Relaxed structures from a DFT study of interstitial Mn in ZrO2 (P42/nmc)

They can include metastable forms and reference structures, such as a clean host or a free molecule. Learned potentials proposed many of the starting structures, and made any amorphous part.

A periodic cell (MnO96Zr48, atomic moments summing to 3 μB), relaxed in r2SCAN:
145
Lattice="0 -7.2017 10.4544 7.2017 -10.8025 0 7.2017 10.8025 0" pbc="T T T"
O 8.106 -6.271 0.242
O 4.498 -2.73 0.24
O 4.499 4.535 0.24
O 8.105 8.07 0.238
O 4.495 -6.304 0.269
O 8.108 -2.697 0.277
O 11.697 -2.697 0.276
O 0.828 0.902 0.286
O 4.573 0.9 0.286
O 8.1 0.901 0.274
O 11.705 0.9 0.274
O 8.107 4.498 0.268
Zr 8.023 -8.024 1.313
Zr 4.501 -4.515 1.304
Zr 8.105 -4.487 1.308
Zr 11.7 -4.487 1.309
Zr 0.823 -0.979 1.304
Zr 4.581 -0.977 1.311
Zr 8.119 -0.896 1.31
Zr 11.687 -0.896 1.311
Mn 2.701 0.901 1.317
Zr 8.116 2.699 1.308
Zr 11.687 2.699 1.306
Zr 4.578 2.78 1.306
Zr 8.103 6.287 1.304
O 9.904 -8.026 2.332
O 2.701 -4.486 2.336
O 6.302 -4.501 2.339
O 9.902 -4.515 2.345
O 2.699 -0.975 2.328
O 9.902 2.707 2.344
O 6.302 6.302 2.338
O 6.262 -8.101 2.376
O 6.341 -0.9 2.376
O 9.903 -0.906 2.352
O 13.468 -0.898 2.374
O 6.337 2.7 2.374
O 8.119 -9.899 2.895
O 4.494 -6.286 2.88
O 8.08 -6.293 2.885
O 0.877 -2.71 2.877
O 4.524 -2.71 2.878
O 8.111 -2.715 2.889
O 11.696 -2.715 2.889
O 4.484 0.897 2.895
O 8.111 0.901 2.887
O 11.694 0.901 2.887
O 4.523 4.51 2.884
O 8.108 4.516 2.88
Zr 6.308 -9.902 3.917
Zr 2.701 -6.296 3.921
Zr 6.286 -6.302 3.932
Zr 9.903 -6.308 3.91
Zr 2.701 -2.693 3.902
Zr 6.315 -2.699 3.933
Zr 9.903 -2.707 3.929
Zr 13.491 -2.698 3.933
Zr 6.296 0.901 3.917
Zr 9.902 0.901 3.924
Zr 6.317 4.5 3.931
Zr 2.701 0.904 4.019
O 2.7 -4.494 4.944
O 6.302 -11.701 4.965
O 6.301 -8.103 4.969
O 9.903 -8.079 4.992
O 6.301 -4.501 4.961
O 9.903 -4.507 4.957
O 13.505 -4.501 4.961
O 2.701 -0.921 4.988
O 6.301 -0.898 4.965
O 9.903 -0.902 4.96
O 6.302 2.7 4.968
O 9.903 2.703 4.951
O 4.503 -9.903 5.494
O 8.101 -9.901 5.517
O 4.5 -6.299 5.488
O 8.097 -6.299 5.502
O 11.708 -6.299 5.501
O 0.894 -2.7 5.488
O 4.507 -2.7 5.488
O 8.103 -2.702 5.501
O 11.702 -2.702 5.501
O 4.502 0.902 5.516
O 8.101 0.899 5.493
O 8.103 4.504 5.488
Zr 8.103 -11.712 6.543
Zr 4.511 -8.104 6.526
Zr 8.1 -8.093 6.547
Zr 11.704 -8.093 6.547
Zr 0.89 -4.496 6.525
Zr 4.511 -4.496 6.525
Zr 8.102 -4.502 6.537
Zr 11.702 -4.502 6.537
Zr 4.501 -0.91 6.542
Zr 8.105 -0.897 6.533
Zr 11.7 -0.897 6.533
Zr 8.093 2.698 6.525
O 6.299 -11.703 7.572
O 9.903 -11.706 7.581
O 2.701 -8.099 7.553
O 6.303 -8.103 7.581
O 9.902 -8.099 7.587
O 2.701 -4.5 7.551
O 6.306 -4.497 7.574
O 9.903 -4.506 7.571
O 13.499 -4.497 7.574
O 6.305 -0.901 7.572
O 9.903 -0.895 7.568
O 6.301 2.7 7.58
O 8.103 -13.505 8.101
O 4.5 -9.897 8.1
O 8.104 -9.907 8.119
O 0.88 -6.299 8.083
O 4.522 -6.299 8.083
O 8.099 -6.302 8.12
O 11.706 -6.303 8.12
O 4.5 -2.703 8.1
O 8.107 -2.697 8.11
O 11.699 -2.697 8.11
O 4.499 0.897 8.119
O 8.104 0.905 8.1
Zr 6.301 -13.492 9.135
Zr 6.299 -9.912 9.137
Zr 2.701 -6.3 9.057
Zr 9.902 -6.303 9.149
Zr 6.303 -2.688 9.133
Zr 9.903 -2.696 9.147
Zr 6.304 0.89 9.136
Zr 2.702 -9.894 9.151
Zr 9.902 -9.906 9.155
Zr 6.294 -6.302 9.163
Zr 13.512 -6.301 9.162
Zr 2.7 -2.706 9.155
O 6.288 -15.283 10.192
O 6.302 -11.703 10.182
O 9.902 -11.698 10.185
O 2.698 -8.082 10.174
O 6.316 -8.121 10.194
O 9.902 -8.099 10.194
O 13.49 -8.121 10.193
O 2.704 -4.519 10.176
O 6.315 -4.481 10.191
O 9.903 -4.502 10.184
O 6.302 -0.9 10.181
O 9.903 -0.905 10.175

A periodic cell (MnO96Zr48, charge +2, atomic moments summing to 4.8 μB), relaxed in r2SCAN:
145
Lattice="0 -7.2017 10.4544 7.2017 -10.8025 0 7.2017 10.8025 0" pbc="T T T"
O 8.11 -6.254 0.233
O 4.496 -2.75 0.228
O 4.504 4.557 0.231
O 8.104 8.048 0.226
O 4.51 -6.322 0.252
O 8.096 -2.681 0.275
O 11.713 -2.677 0.274
O 8.076 0.901 0.252
O 11.73 0.9 0.252
O 8.094 4.477 0.251
O 0.89 0.907 0.375
O 4.516 0.895 0.376
Zr 7.958 -7.951 1.309
Zr 4.505 -4.549 1.3
Zr 8.105 -4.456 1.309
Zr 11.704 -4.45 1.31
Zr 0.762 -1.058 1.293
Zr 4.649 -1.054 1.305
Zr 8.139 -0.886 1.307
Zr 11.674 -0.882 1.31
Mn 2.703 0.897 1.323
Zr 8.129 2.686 1.303
Zr 11.67 2.689 1.3
Zr 4.639 2.859 1.295
Zr 8.099 6.25 1.299
O 9.907 -8.071 2.234
O 2.698 -0.939 2.23
O 2.7 -4.467 2.327
O 6.304 -4.504 2.345
O 9.902 2.699 2.342
O 6.302 6.3 2.346
O 6.253 -8.093 2.378
O 9.905 -4.535 2.352
O 6.352 -0.909 2.38
O 9.905 -0.9 2.363
O 13.463 -0.9 2.377
O 6.343 2.701 2.375
O 4.488 -6.282 2.865
O 8.084 -6.337 2.871
O 0.879 -2.672 2.853
O 4.524 -2.672 2.857
O 8.118 -2.721 2.88
O 11.692 -2.717 2.88
O 8.104 0.901 2.872
O 11.702 0.9 2.873
O 4.521 4.468 2.866
O 8.113 4.516 2.864
O 8.158 -9.888 2.958
O 4.446 0.881 2.958
Zr 6.315 -9.906 3.925
Zr 2.701 -6.301 3.92
Zr 6.277 -6.301 3.939
Zr 9.904 -6.28 3.904
Zr 2.701 -2.721 3.886
Zr 6.323 -2.698 3.94
Zr 9.904 -2.703 3.931
Zr 13.488 -2.698 3.939
Zr 6.289 0.895 3.925
Zr 9.903 0.9 3.92
Zr 6.324 4.501 3.938
Zr 2.702 0.903 4.135
O 2.7 -4.495 4.923
O 9.904 2.698 4.936
O 6.323 -11.696 4.971
O 6.318 -8.11 4.977
O 9.905 -8.058 4.982
O 6.299 -4.5 4.965
O 9.904 -4.503 4.959
O 13.509 -4.5 4.964
O 2.701 -0.942 4.976
O 6.282 -0.894 4.973
O 9.904 -0.901 4.967
O 6.287 2.692 4.973
O 4.513 -9.907 5.475
O 4.512 -6.304 5.475
O 8.094 -6.289 5.491
O 11.714 -6.289 5.488
O 0.89 -2.708 5.468
O 4.512 -2.709 5.469
O 8.094 -2.697 5.487
O 11.713 -2.697 5.488
O 8.092 0.896 5.473
O 8.093 4.497 5.475
O 8.14 -9.902 5.556
O 4.465 0.902 5.555
Zr 4.527 -8.116 6.51
Zr 0.874 -4.495 6.509
Zr 4.529 -4.494 6.511
Zr 8.105 -4.497 6.535
Zr 11.702 -4.496 6.534
Zr 4.504 -0.929 6.549
Zr 8.112 -0.894 6.527
Zr 11.697 -0.895 6.527
Zr 8.08 2.686 6.509
Zr 8.101 -11.732 6.55
Zr 8.098 -8.074 6.558
Zr 11.708 -8.074 6.557
O 2.703 -8.065 7.509
O 2.7 -4.532 7.505
O 6.297 -11.708 7.582
O 9.903 -11.716 7.584
O 6.308 -8.103 7.593
O 9.903 -8.09 7.593
O 6.315 -4.493 7.58
O 9.904 -4.519 7.574
O 13.492 -4.493 7.582
O 6.308 -0.905 7.582
O 9.905 -0.887 7.569
O 6.297 2.699 7.589
O 8.106 -13.516 8.084
O 4.497 -9.885 8.082
O 8.104 -9.912 8.131
O 0.866 -6.296 8.087
O 4.537 -6.297 8.087
O 8.094 -6.306 8.113
O 11.713 -6.307 8.112
O 4.5 -2.713 8.083
O 8.113 -2.695 8.096
O 11.696 -2.696 8.097
O 4.501 0.89 8.13
O 8.109 0.917 8.079
Zr 2.702 -6.299 8.951
Zr 6.297 -13.486 9.12
Zr 2.701 -9.898 9.132
Zr 6.299 -9.92 9.124
Zr 9.903 -6.306 9.139
Zr 2.702 -2.699 9.14
Zr 6.309 -2.683 9.117
Zr 9.904 -2.701 9.139
Zr 6.307 0.882 9.121
Zr 9.903 -9.903 9.151
Zr 6.309 -6.303 9.16
Zr 13.497 -6.301 9.159
O 2.686 -8.059 10.103
O 2.723 -4.541 10.103
O 6.341 -15.289 10.203
O 6.303 -11.705 10.182
O 9.904 -11.69 10.192
O 6.265 -8.116 10.208
O 9.902 -8.09 10.211
O 13.547 -8.114 10.203
O 6.259 -4.488 10.198
O 9.905 -4.512 10.193
O 6.305 -0.901 10.181
O 9.903 -0.914 10.173

A periodic cell (MnO96Zr48, charge +4, atomic moments summing to 2.9 μB), relaxed in r2SCAN:
145
Lattice="0 -7.2017 10.4544 7.2017 -10.8025 0 7.2017 10.8025 0" pbc="T T T"
O 4.614 -6.401 0.216
O 8.108 -6.148 0.167
O 4.485 -2.849 0.164
O 8.03 0.904 0.182
O 11.774 0.9 0.181
O 7.989 4.403 0.217
O 4.496 4.652 0.17
O 8.127 7.962 0.167
O 7.974 -2.601 0.256
O 11.834 -2.603 0.257
O 1.339 0.901 0.581
O 4.067 0.908 0.583
Zr 8.023 -7.858 1.188
Zr 0.818 -1.134 1.198
Zr 4.578 -1.139 1.186
Zr 4.586 2.944 1.196
Zr 4.512 -4.625 1.261
Zr 8.098 -4.374 1.277
Zr 11.708 -4.374 1.279
Zr 11.699 -0.852 1.321
Zr 8.096 -0.849 1.32
Zr 11.712 2.649 1.311
Zr 8.103 2.653 1.313
Zr 8.092 6.181 1.259
Mn 2.702 0.905 1.873
O 9.902 -8.058 2.129
O 2.702 -0.935 2.129
O 6.348 -8.201 2.312
O 2.702 -4.567 2.316
O 6.298 -4.503 2.321
O 9.899 -0.87 2.343
O 6.25 -0.803 2.322
O 13.548 -0.81 2.325
O 6.261 2.608 2.314
O 9.905 2.662 2.315
O 6.307 6.301 2.322
O 9.902 -4.438 2.355
O 4.524 -6.365 2.838
O 8.123 -6.325 2.799
O 0.923 -2.681 2.796
O 4.478 -2.682 2.795
O 8.079 -2.64 2.844
O 11.722 -2.641 2.845
O 8.083 0.902 2.839
O 11.722 0.899 2.838
O 8.084 4.438 2.839
O 4.482 4.479 2.8
O 8.417 -9.906 3.06
O 4.186 0.906 3.063
Zr 6.342 -9.903 3.9
Zr 2.704 -6.346 3.875
Zr 6.33 -6.295 3.915
Zr 9.905 -6.206 3.911
Zr 2.699 -2.81 3.902
Zr 6.273 -2.708 3.908
Zr 9.9 -2.651 3.882
Zr 13.527 -2.706 3.911
Zr 6.26 0.896 3.899
Zr 9.902 0.903 3.875
Zr 6.279 4.505 3.917
Zr 2.7 0.878 4.546
O 6.39 -11.702 4.939
O 6.4 -8.108 4.923
O 2.7 -4.56 4.911
O 6.324 -4.498 4.921
O 13.482 -4.499 4.921
O 9.901 -4.448 4.942
O 6.221 -0.901 4.939
O 6.194 2.692 4.922
O 9.901 2.672 4.924
O 9.905 -7.974 5.038
O 2.698 -1.063 5.05
O 9.905 -0.859 4.952
O 4.588 -9.897 5.404
O 8.094 -6.242 5.43
O 11.71 -6.244 5.431
O 0.875 -2.772 5.435
O 4.527 -2.775 5.434
O 8.088 -2.657 5.434
O 11.722 -2.659 5.434
O 8.017 0.905 5.404
O 4.543 -6.334 5.466
O 8.056 4.47 5.467
O 8.121 -9.914 5.637
O 4.48 0.882 5.639
Zr 4.497 -8.131 6.5
Zr 8.085 -8.008 6.537
Zr 11.72 -8.012 6.541
Zr 4.507 -4.551 6.522
Zr 0.896 -4.547 6.52
Zr 8.11 -4.439 6.48
Zr 11.697 -4.442 6.479
Zr 8.103 -0.872 6.49
Zr 11.698 -0.873 6.491
Zr 8.112 2.674 6.501
Zr 8.072 -11.822 6.563
Zr 4.531 -1.024 6.559
O 2.702 -8.044 7.48
O 2.702 -4.541 7.481
O 6.33 -4.525 7.543
O 9.903 -4.493 7.543
O 13.476 -4.524 7.543
O 9.901 -0.911 7.53
O 6.308 2.752 7.55
O 6.277 -11.727 7.572
O 9.907 -11.674 7.588
O 6.299 -8.055 7.552
O 9.899 -8.131 7.588
O 6.324 -0.921 7.573
O 8.103 -13.502 8.036
O 4.494 -9.894 8.011
O 8.147 -6.312 8.026
O 11.658 -6.315 8.025
O 4.503 -2.704 8.037
O 8.112 0.911 8.011
O 8.08 -9.903 8.147
O 8.105 -2.714 8.058
O 11.697 -2.713 8.058
O 4.526 0.915 8.149
O 0.888 -6.276 8.172
O 4.518 -6.274 8.171
Zr 6.38 -6.294 9.03
Zr 13.427 -6.296 9.028
Zr 6.296 -13.486 9.094
Zr 2.702 -9.997 9.083
Zr 6.285 -9.917 9.098
Zr 9.903 -9.842 9.094
Zr 2.703 -6.293 9.111
Zr 9.903 -6.312 9.135
Zr 9.902 -2.77 9.073
Zr 6.307 -2.683 9.098
Zr 2.702 -2.589 9.111
Zr 6.321 0.89 9.1
O 2.721 -8.206 10.026
O 2.692 -4.385 10.035
O 6.512 -15.355 10.139
O 6.294 -11.705 10.148
O 6.087 -8.042 10.142
O 6.087 -4.551 10.138
O 6.314 -0.9 10.15
O 6.524 2.762 10.141
O 9.905 -11.58 10.217
O 9.902 -8.071 10.224
O 9.902 -4.53 10.187
O 9.901 -1.025 10.162

A periodic cell (MnO96Zr48, charge +6, atomic moments summing to 2.9 μB), relaxed in r2SCAN:
145
Lattice="0 -7.2017 10.4544 7.2017 -10.8025 0 7.2017 10.8025 0" pbc="T T T"
O 8.2 -6.209 0.162
O 4.534 -2.881 0.204
O 8.03 0.888 0.204
O 11.773 0.888 0.204
O 8 4.407 0.247
O 4.406 4.592 0.161
O 8.074 7.921 0.201
O 4.606 -6.394 0.25
O 7.95 -2.601 0.259
O 11.862 -2.602 0.265
O 1.326 0.921 0.423
O 4.07 0.921 0.422
Zr 0.863 -1.149 1.198
Zr 4.535 -1.147 1.197
Zr 7.849 -7.9 1.271
Zr 4.5 -4.64 1.325
Zr 8.09 -4.394 1.28
Zr 11.714 -4.396 1.282
Zr 8.153 2.646 1.307
Zr 11.649 2.646 1.304
Zr 4.75 2.9 1.273
Zr 8.1 6.162 1.322
Zr 8.077 -0.86 1.354
Zr 11.721 -0.861 1.355
O 2.699 2.903 1.374
Mn 2.698 1.102 1.673
O 2.699 -0.667 2.279
O 6.185 -0.698 2.341
O 13.615 -0.708 2.344
O 6.198 -8.126 2.42
O 2.698 -4.506 2.407
O 6.306 -4.498 2.361
O 9.9 -4.433 2.398
O 9.899 -0.915 2.356
O 6.401 2.667 2.419
O 9.903 2.689 2.379
O 6.297 6.307 2.362
O 8.121 -6.369 2.827
O 0.95 -2.622 2.821
O 4.448 -2.62 2.822
O 4.48 4.436 2.826
O 8.45 -9.424 2.899
O 4.485 -6.287 2.886
O 8.05 -2.611 2.854
O 11.747 -2.612 2.857
O 8.122 0.868 2.861
O 11.682 0.866 2.861
O 4.144 1.383 2.899
O 8.114 4.511 2.884
Zr 6.278 -9.884 3.938
Zr 6.305 -6.3 3.934
Zr 9.9 -6.157 3.95
Zr 6.26 -2.697 3.925
Zr 13.54 -2.694 3.923
Zr 9.897 -2.625 3.878
Zr 6.323 0.917 3.938
Zr 9.902 0.907 3.923
Zr 6.294 4.504 3.936
Zr 2.698 -6.339 3.951
Zr 2.698 -2.839 3.991
Zr 2.698 0.854 4.357
O 6.379 -11.697 4.958
O 6.392 -8.094 4.981
O 9.902 -7.997 4.985
O 6.282 -4.489 4.971
O 13.516 -4.488 4.971
O 9.9 -4.42 4.99
O 6.22 -0.898 4.958
O 9.901 -0.855 4.993
O 6.209 2.709 4.979
O 9.895 2.67 4.986
O 2.703 -4.564 5.08
O 2.695 -1.034 5.064
O 4.61 -9.9 5.425
O 8.104 -6.229 5.445
O 11.694 -6.232 5.446
O 0.88 -2.76 5.437
O 4.516 -2.76 5.439
O 8.071 -2.666 5.449
O 11.732 -2.665 5.449
O 7.985 0.901 5.427
O 8.141 -9.918 5.524
O 4.559 -6.339 5.485
O 4.46 0.882 5.521
O 8.043 4.469 5.484
Zr 4.541 -8.122 6.54
Zr 8.101 -8.028 6.5
Zr 11.696 -8.033 6.504
Zr 0.778 -4.53 6.5
Zr 4.615 -4.529 6.5
Zr 8.126 -4.439 6.508
Zr 11.672 -4.437 6.507
Zr 4.533 -0.972 6.55
Zr 8.093 -0.889 6.514
Zr 11.702 -0.886 6.512
Zr 8.055 2.679 6.537
Zr 8.066 -11.776 6.554
O 2.697 -8.129 7.542
O 6.278 -11.736 7.584
O 9.901 -11.701 7.63
O 6.337 -8.121 7.578
O 9.895 -8.13 7.579
O 2.698 -4.59 7.561
O 6.338 -4.539 7.586
O 9.898 -4.501 7.589
O 13.46 -4.546 7.586
O 9.899 -0.951 7.576
O 6.314 -0.932 7.584
O 6.261 2.684 7.579
O 8.11 -13.509 8.015
O 4.487 -9.929 8.049
O 8.136 -6.332 8.043
O 11.66 -6.339 8.043
O 4.488 -2.713 8.014
O 8.111 0.875 8.047
O 8.095 -9.955 8.106
O 0.87 -6.376 8.117
O 4.527 -6.379 8.118
O 8.096 -2.722 8.084
O 11.704 -2.727 8.083
O 4.5 0.858 8.107
Zr 2.698 -6.637 9.04
O 2.697 -4.512 9.033
Zr 6.318 -13.488 9.108
Zr 2.696 -10.118 9.102
Zr 6.299 -9.933 9.125
Zr 9.896 -9.787 9.081
Zr 6.376 -6.328 9.055
Zr 9.901 -6.33 9.135
Zr 13.423 -6.329 9.053
Zr 9.9 -2.784 9.095
Zr 6.275 -2.689 9.107
Zr 2.699 -2.383 9.127
Zr 6.295 0.87 9.126
O 6.456 -15.359 10.182
O 6.361 -11.741 10.175
O 2.702 -8.349 10.182
O 6.059 -8.056 10.163
O 9.904 -8.074 10.237
O 6.143 -4.558 10.182
O 9.902 -4.546 10.224
O 9.904 -1.052 10.233
O 6.241 -0.941 10.175
O 6.544 2.745 10.162
O 9.902 -11.493 10.276

A periodic cell (MnO40Zr20, charge +7, atomic moments summing to 2 μB), relaxed in r2SCAN:
61
Lattice="3.6008 7.2017 -5.2272 3.6008 7.2017 5.2272 7.2017 -3.6008 -5.2272" pbc="T T T"
O 9.796 2.769 -7.891
O 8.131 4.779 -7.56
Mn 8.09 6.436 -6.952
Zr 6.325 4.24 -6.369
Zr 9.985 4.283 -6.378
O 6.718 6.265 -5.702
O 9.497 6.283 -5.724
O 6.244 2.557 -5.314
O 10.006 2.568 -5.3
O 13.472 9.772 -5.342
O 8.067 0.877 -5.086
O 8.117 4.299 -4.986
O 4.671 4.569 -5.041
O 11.651 7.97 -5.045
O 8.048 8.152 -4.836
Zr 8.201 -0.904 -3.96
Zr 4.502 2.765 -4.025
Zr 11.724 9.749 -3.979
Zr 8.048 2.563 -3.89
Zr 8.086 6.144 -3.821
Zr 11.858 6.217 -3.841
Zr 4.334 6.315 -3.784
Zr 8.258 10.019 -3.776
O 5.759 -0.211 -2.913
O 9.937 6.255 -2.943
O 6.207 6.435 -2.94
O 9.857 2.642 -2.759
O 6.422 9.914 -2.781
O 2.802 2.487 -2.731
O 6.24 2.585 -2.709
O 10.052 9.925 -2.666
O 8.206 0.765 -2.485
O 4.426 4.499 -2.463
O 11.79 7.971 -2.472
O 8.172 8.067 -2.504
O 4.352 8.312 -2.458
O 8.003 4.521 -2.399
O 8.28 11.831 -2.441
Zr 9.959 7.983 -1.386
Zr 6.349 8.167 -1.423
Zr 6.431 11.683 -1.363
Zr 6.617 0.996 -1.28
Zr 9.795 4.334 -1.328
Zr 6.176 4.393 -1.303
Zr 2.338 0.964 -1.248
Zr 2.695 4.41 -1.244
O 4.476 1.078 -1.07
O 9.905 6.21 -0.271
O 6.226 6.267 -0.307
O 2.566 2.678 -0.112
O 6.335 2.659 -0.065
O 6.36 9.966 -0.148
O 8.02 8.134 0.022
O 8.101 4.357 0.142
O 0.866 0.782 0.18
O 4.524 4.43 0.191
O 4.439 8.131 0.154
Zr 8.046 6.279 0.788
Zr 4.45 6.294 1.262
O 6.708 6.847 2.335
O 4.393 7.999 2.734

A periodic cell (MnO40Zr20, charge +7, net moment 2 μB), relaxed in HSE06:
61
Lattice="3.6008 7.2017 -5.2272 3.6008 7.2017 5.2272 7.2017 -3.6008 -5.2272" pbc="T T T"
O 9.912 2.67 -7.922
O 8.068 4.516 -7.738
Zr 6.231 4.446 -6.611
Zr 9.627 4.618 -6.485
O 5.764 6.675 -5.568
O 6.354 2.674 -5.43
O 9.874 2.824 -5.364
O 13.697 9.97 -5.367
O 9.881 6.403 -5.324
O 8.197 1.008 -5.098
O 4.587 4.385 -5.117
O 7.94 4.672 -5.115
O 11.825 8.175 -5.058
O 7.811 8.101 -4.938
Mn 6.077 8.079 -4.384
Zr 4.63 2.584 -3.981
Zr 8.07 2.839 -4.004
Zr 11.785 6.423 -3.955
O 4.269 8.065 -3.955
Zr 7.971 -0.597 -3.918
Zr 4.408 5.933 -3.886
Zr 11.767 9.907 -3.886
Zr 8.335 6.329 -3.818
Zr 8.292 9.918 -3.839
O 6.264 6.719 -3.099
O 6.25 9.452 -3.12
O 2.775 2.677 -2.945
O 6.389 2.66 -2.783
O 9.794 2.704 -2.759
O 6.307 -0.958 -2.736
O 10.024 6.266 -2.746
O 9.988 9.98 -2.747
O 4.609 0.859 -2.513
O 8.03 4.646 -2.493
O 11.753 8.072 -2.47
O 8.009 11.616 -2.487
O 8.174 0.792 -2.41
O 4.576 4.487 -2.427
O 8.321 8.1 -2.423
Zr 2.697 0.848 -1.862
Zr 9.816 4.484 -1.458
Zr 6.386 0.867 -1.402
Zr 2.709 4.645 -1.322
Zr 10.044 8.05 -1.287
Zr 6.293 4.332 -1.218
O 4.51 8.098 -1.249
Zr 6.606 8.055 -1.246
Zr 6.317 11.789 -1.212
O 2.096 2.223 -0.356
O 6.365 6.178 -0.347
O 6.383 9.898 -0.346
O 10.015 6.2 -0.159
O 6.216 2.583 -0.118
O 8.124 4.372 0.096
O 4.296 4.364 0.156
O 8.187 8.004 0.177
O 4.595 8.092 0.189
Zr 8.118 6.15 1.213
Zr 4.345 6.188 1.316
O 6.27 6.21 2.274
O 4.431 8.016 2.585

A periodic cell (MnO40Zr20, charge +6, net moment 3 μB), relaxed in HSE06:
61
Lattice="3.6008 7.2017 -5.2272 3.6008 7.2017 5.2272 7.2017 -3.6008 -5.2272" pbc="T T T"
O 10.065 2.831 -7.974
O 8.104 4.446 -7.644
Zr 6.277 4.35 -6.573
Zr 9.899 4.576 -6.489
O 6.286 2.649 -5.389
O 9.951 2.749 -5.355
O 6.314 6.059 -5.443
O 9.841 6.389 -5.38
O 13.657 9.945 -5.386
O 8.099 0.918 -5.158
O 4.474 4.364 -5.096
O 8.207 4.409 -5.096
O 11.711 8.205 -5.086
O 4.924 8.087 -4.75
O 7.675 8.097 -4.739
Zr 7.848 -0.782 -3.963
Zr 8.126 2.645 -3.957
Zr 4.534 6.052 -4.028
Zr 8.132 6.097 -4.005
Zr 11.603 6.46 -3.951
Zr 4.636 2.621 -3.898
Zr 8.333 10.047 -3.935
Zr 11.821 9.921 -3.848
Mn 6.298 8.292 -3.489
O 6.311 6.513 -2.915
O 6.235 -0.992 -2.752
O 2.699 2.594 -2.841
O 6.376 2.609 -2.801
O 9.792 6.482 -2.787
O 10.003 9.805 -2.768
O 9.807 2.661 -2.744
O 8.147 0.756 -2.465
O 4.589 4.501 -2.512
O 8.024 4.56 -2.487
O 11.819 8.121 -2.484
O 8.057 11.618 -2.447
O 4.524 0.821 -2.292
O 4.876 8.572 -2.273
O 7.675 8.621 -2.269
Zr 2.678 0.581 -1.367
Zr 6.392 0.897 -1.404
O 2.708 2.679 -1.401
Zr 9.77 4.498 -1.385
Zr 2.805 4.769 -1.352
Zr 10.028 8.089 -1.301
Zr 6.273 4.426 -1.234
Zr 6.306 11.773 -1.214
Zr 6.281 8.092 -0.781
O 6.179 2.64 -0.215
O 9.954 6.219 -0.201
O 6.293 6.192 -0.113
O 6.228 9.967 -0.025
O 4.459 4.521 0.116
O 8.089 4.41 0.167
O 8.127 8.021 0.309
O 4.439 8.132 0.342
O 2.688 2.862 1.349
Zr 8.045 6.172 1.358
Zr 4.388 6.285 1.387
O 6.255 6.232 2.415
O 4.406 8.009 2.964

A periodic cell (MnO40Zr20, charge +5, net moment 2 μB), relaxed in HSE06:
61
Lattice="3.6008 7.2017 -5.2272 3.6008 7.2017 5.2272 7.2017 -3.6008 -5.2272" pbc="T T T"
O 10.04 2.817 -8.045
O 8.118 4.468 -7.65
Zr 6.3 4.393 -6.571
Zr 9.946 4.547 -6.527
O 6.313 6.113 -5.496
O 6.266 2.661 -5.441
O 9.962 2.732 -5.44
O 9.837 6.363 -5.433
O 13.665 9.951 -5.444
O 8.054 0.94 -5.134
O 4.467 4.372 -5.081
O 8.194 4.404 -5.111
O 11.717 8.207 -5.067
O 4.94 8.099 -4.702
O 7.672 8.108 -4.691
Zr 7.873 -0.765 -4.001
Zr 8.097 2.656 -3.985
Zr 4.516 6.062 -4.049
Zr 8.157 6.096 -4.039
Zr 4.573 2.638 -3.862
Zr 11.684 6.447 -3.912
Zr 11.82 9.912 -3.868
Zr 8.323 10.052 -3.947
Mn 6.304 8.247 -3.439
O 6.316 6.461 -2.959
O 2.701 2.555 -2.936
O 6.263 -0.987 -2.813
O 6.36 2.634 -2.825
O 9.811 2.671 -2.81
O 9.81 6.465 -2.834
O 9.994 9.826 -2.813
O 8.13 0.784 -2.472
O 4.57 4.507 -2.497
O 8.021 4.563 -2.499
O 11.793 8.123 -2.458
O 8.087 11.649 -2.443
O 4.545 0.835 -2.25
O 4.841 8.445 -2.237
O 7.742 8.497 -2.228
Zr 2.682 0.724 -1.383
Zr 6.401 0.882 -1.395
Zr 9.767 4.504 -1.407
Zr 2.783 4.674 -1.365
Zr 6.271 4.418 -1.26
Zr 9.956 8.102 -1.33
Zr 6.313 11.764 -1.278
O 2.678 2.719 -0.82
Zr 6.288 8.075 -0.759
O 6.155 2.634 -0.247
O 9.959 6.226 -0.242
O 6.206 9.991 -0.182
O 6.31 6.171 -0.137
O 4.475 4.528 0.148
O 8.092 4.401 0.158
O 8.113 8.025 0.351
O 4.462 8.123 0.369
Zr 8.043 6.161 1.357
Zr 4.407 6.276 1.368
O 2.692 2.859 1.642
O 6.263 6.292 2.38
O 4.401 8.031 2.985

A periodic cell (MnO40Zr20, charge +4, net moment 3 μB), relaxed in HSE06:
61
Lattice="3.6008 7.2017 -5.2272 3.6008 7.2017 5.2272 7.2017 -3.6008 -5.2272" pbc="T T T"
O 9.934 2.774 -8.109
O 8.101 4.477 -7.671
Zr 6.292 4.466 -6.582
Zr 9.959 4.481 -6.564
O 6.342 6.19 -5.593
O 6.236 2.692 -5.496
O 9.974 2.701 -5.497
O 9.835 6.346 -5.489
O 13.682 9.953 -5.504
O 8.024 0.991 -5.143
O 4.484 4.415 -5.082
O 8.185 4.399 -5.144
O 11.702 8.202 -5.08
O 4.952 8.093 -4.587
O 7.657 8.103 -4.585
Zr 8.016 -0.693 -4.064
Zr 8.193 6.086 -4.067
Zr 8.105 2.695 -3.996
Zr 4.429 6.089 -4.016
Zr 8.176 10.109 -4.019
Zr 11.708 6.455 -3.868
Zr 11.701 9.898 -3.884
Zr 4.561 2.706 -3.846
Mn 6.304 8.096 -3.299
O 6.319 6.272 -3.084
O 6.288 9.921 -3.081
O 6.37 -1.008 -2.868
O 2.709 2.641 -2.896
O 6.365 2.675 -2.854
O 9.844 2.719 -2.853
O 9.836 6.404 -2.868
O 9.871 9.82 -2.88
O 8.156 0.851 -2.514
O 4.527 4.5 -2.47
O 8.053 4.542 -2.515
O 8.08 11.696 -2.469
O 11.707 8.119 -2.443
O 4.563 0.893 -2.161
O 4.834 8.048 -2.104
O 7.772 8.143 -2.103
Zr 6.427 0.876 -1.408
Zr 2.714 4.527 -1.354
Zr 9.782 4.516 -1.409
Zr 2.705 0.896 -1.303
Zr 6.283 4.437 -1.307
Zr 9.847 8.113 -1.337
Zr 6.324 11.759 -1.307
Zr 6.303 8.099 -0.625
O 2.672 2.804 -0.363
O 6.13 2.642 -0.277
O 9.973 6.247 -0.26
O 6.378 6.166 -0.163
O 6.232 10.031 -0.161
O 8.107 4.393 0.146
O 4.524 4.582 0.145
O 4.473 8.143 0.457
O 8.134 8.053 0.455
Zr 8.099 6.14 1.359
Zr 4.445 6.287 1.38
O 6.296 6.358 2.329
O 4.446 8.108 3.068
